Relaxed structures: Sr2HfTiO6

One point defect at a time was put into Sr2HfTiO6: O vacancy (4-fold site); Sr vacancy; Ti-on-Sr antisite. The perfect cell has 30 atoms. Its lattice was held, and the atoms relaxed.

A neutral O vacancy (4-fold site) in Sr2HfTiO6 (I4/m), 30-atom cell, spin-polarized, relaxed in PBEsol (VASP):
29
Lattice="0 5.6005 0 5.6005 0 0 -2.8002 -2.8002 -12.063" pbc="T T T"
O -1.652 -1.208 -12.056
O -1.212 1.652 -12.009
Sr 2.804 -0.003 -10.113
Sr 0.018 2.83 -10.083
O 2.731 2.861 -10.076
O 0.084 -0.067 -9.985
O -1.168 -1.594 -8.042
Ti -0.028 0.029 -8.042
O -1.658 1.105 -8.042
O 1.131 1.574 -8.042
Hf 2.818 2.765 -8.042
O 0.084 -0.067 -6.099
Sr 2.804 -0.003 -5.971
Sr 0.018 2.83 -6.001
O 2.731 2.861 -6.008
O 4.388 1.652 -4.075
Hf 0.008 0.001 -4.018
O 1.664 1.209 -4.021
Ti 2.795 2.809 -4.014
O 1.206 3.939 -3.988
O 3.949 4.393 -4.028
O 2.813 2.807 -2.054
O 0.013 0.007 -1.967
Sr 2.793 -0.006 -2.008
Sr -0.007 2.795 -2.013
Ti 5.596 0.008 -0.007
O 4.007 1.139 -0.033
Hf 2.808 2.802 -0.003
O 4.464 4.01 0

A neutral Sr vacancy in Sr2HfTiO6 (I4/m), 30-atom cell, spin-polarized, relaxed in PBEsol (VASP):
{"group": "I-4", "cell": {"a": 5.6, "c": 24.126}, "sites": [["Hf", "2d", 0, 0.5, 0.75], ["Hf", "4f", 0, 0.5, 0.0808], ["O", "4f", 0, 0.5, 0.169], ["O", "4f", 0, 0.5, 0.5029], ["O", "4f", 0, 0.5, 0.6657], ["O", "8g", 0.2009, 0.2142, 0.2508], ["O", "8g", 0.2271, 0.2398, 0.9132], ["O", "8g", 0.24, 0.253, 0.5883], ["Sr", "2a", 0, 0, 0], ["Sr", "4e", 0, 0, 0.1658], ["Sr", "4e", 0, 0, 0.3369], ["Ti", "2c", 0, 0.5, 0.25], ["Ti", "4f", 0, 0.5, 0.581]]}

A neutral Ti-on-Sr antisite in Sr2HfTiO6 (I4/m), 30-atom cell, spin-polarized, relaxed in PBEsol (VASP):
30
Lattice="0 5.6005 0 5.6005 0 0 -2.8002 -2.8002 -12.063" pbc="T T T"
Hf -0.162 0.03 -12.048
Ti 2.777 2.76 -11.965
O 1.209 -1.569 -11.715
O -1.851 -1.031 -11.551
Ti 2.184 -0.054 -10.461
O 2.811 2.074 -10.068
O 0.21 0.34 -9.997
Sr -0.025 2.777 -10.002
O 1.826 -1.099 -8.704
O -1.032 -1.583 -8.15
Hf 2.83 2.798 -8.116
Ti -0.011 0.039 -8.033
O -1.399 1.252 -7.765
O 1.263 1.573 -7.759
O 0.181 -0.311 -6.086
Sr 2.732 0.06 -6.074
Sr -0.083 2.775 -6.007
O 2.784 3.116 -6.029
O 4.091 1.355 -4.248
O 1.36 1.503 -4.199
Ti 2.773 2.811 -4.077
Hf 0.009 -0.01 -4.01
O 4.237 4.08 -3.819
O 1.502 4.228 -3.769
Sr 2.887 -0.011 -2.097
Sr -0.009 2.791 -2.075
O 2.707 2.504 -1.985
O -0.073 0.266 -1.926
O 1.648 4.592 -0.183
O 4.439 3.943 -0.107
